EuLiP (P63/mmc)

This crystal was built from SrCuAs (P63/mmc) by replacing Cu by Li, then replacing As by P, then replacing Sr by Eu.

Structure relaxed by PBEsol in the program VASP. Also run on that structure: the hybrid HSE06 (VASP). Relaxed separately: the machine-learned potential PET-OMat-S.

Computing times, on virtual CPUs of a shared AMD EPYC server
Method | k-points | One run
PBEsol (VASP) | 11×11×5 | 2.8 min on 8 CPUs
r2SCAN (VASP) | 11×11×5 | 5.1 min on 12 CPUs
SCAN+rVV10 (VASP) | 11×11×5 | 4.6 min on 16 CPUs
HSE06 (VASP) | 10×10×6 | 60 min on 16 CPUs
PET-OMat-S | n/a | under 1 s on 1 CPU
One run is the wall time to compute the 6-atom cell from scratch, at fixed geometry with those k-points, plus any analysis of its bands, orbitals and charges, which differs between methods. HSE06 (VASP) takes its exact exchange from every second k-point along each axis.

The formation energy's elemental references include orthorhombic P. PBEsol: Without U the 4f levels lie too near the Fermi level. HSE06: An open 4f shell can settle in one of several states. HSE06 tends to make a metal's bands too wide and its moments too large, so a GGA is often nearer to measurement. The density of states is a broadened average over interpolated bands, and can be 20% or more from the value at the Fermi level itself. Bulk EuLiP was computed with parallel spins. At its relaxed geometry under PBEsol, one antiparallel start ends about 70 meV per magnetic atom higher, and no other order was tried.

Property | PBEsol | HSE06 | PET-OMat-S
Formation energy (eV/atom) | −1.064 | n/a | −1.036
Spin moment per atom (μB) | 2.33 | 2.33 | n/a
Volume per atom (Å³) | 19.28 | n/a | 20.69
Bulk modulus (GPa) | n/a | n/a | 46
Density of states at E_F (states/eV per atom) | 1.53 | 0.02 | n/a

It has no band gap in PBEsol, and the states at the Fermi level are mainly Eu f. It has none in HSE06 either.

At 0 K, PET-OMat-S finds no imaginary vibration in a supercell of 24 atoms.

data_EuLiP
_symmetry_space_group_name_H-M 'P63/mmc'
_symmetry_Int_Tables_number 194
_cell_length_a 4.258
_cell_length_b 4.258
_cell_length_c 7.367
_cell_angle_alpha 90
_cell_angle_beta 90
_cell_angle_gamma 120
loop_
_atom_site_label
_atom_site_fract_x
_atom_site_fract_y
_atom_site_fract_z
Li1 0.3333 0.6667 0.25
P1 0.6667 0.3333 0.25
Eu1 0 0 0